Relaxed structures: Fe2Co

In Fe2Co, a fraction x of the Co atoms was replaced by Mn. Every composition used one cell of 9 atoms with 3 of these sites, and the atoms and the lattice relaxed.

Fe2Co (P-3m1), spin-polarized, relaxed in HSE06:
{"group": "P-3m1", "cell": {"a": 4.007, "c": 2.583}, "sites": [["Co", "1a", 0, 0, 0], ["Fe", "2d", "1/3", "2/3", 0.3136]]}

Fe6MnCo2 (R-3), spin-polarized, relaxed in r2SCAN:
{"group": "R-3", "cell": {"a": 7.037, "c": 7.427}, "sites": [["Co", "6c", 0, 0, 0.3371], ["Fe", "18f", 0.0062, 0.6795, 0.2238], ["Mn", "3a", 0, 0, 0]]}

Fe6MnCo2 (R-3), spin-polarized, relaxed in HSE06 (doubtful):
{"group": "R-3", "cell": {"a": 7.235, "c": 7.489}, "sites": [["Co", "6c", 0, 0, 0.3392], ["Fe", "18f", 0.0091, 0.6572, 0.898], ["Mn", "3a", 0, 0, 0]]}

Fe6Mn2Co (R-3), spin-polarized, relaxed in HSE06 (doubtful):
{"group": "R-3", "cell": {"a": 7.397, "c": 7.615}, "sites": [["Co", "3a", 0, 0, 0], ["Fe", "18f", 0.0093, 0.3202, 0.108], ["Mn", "6c", 0, 0, 0.3212]]}

Fe2Mn (P-3m1), spin-polarized, relaxed in r2SCAN:
{"group": "P-3m1", "cell": {"a": 3.997, "c": 2.427}, "sites": [["Fe", "2d", "1/3", "2/3", 0.6721], ["Mn", "1a", 0, 0, 0]]}
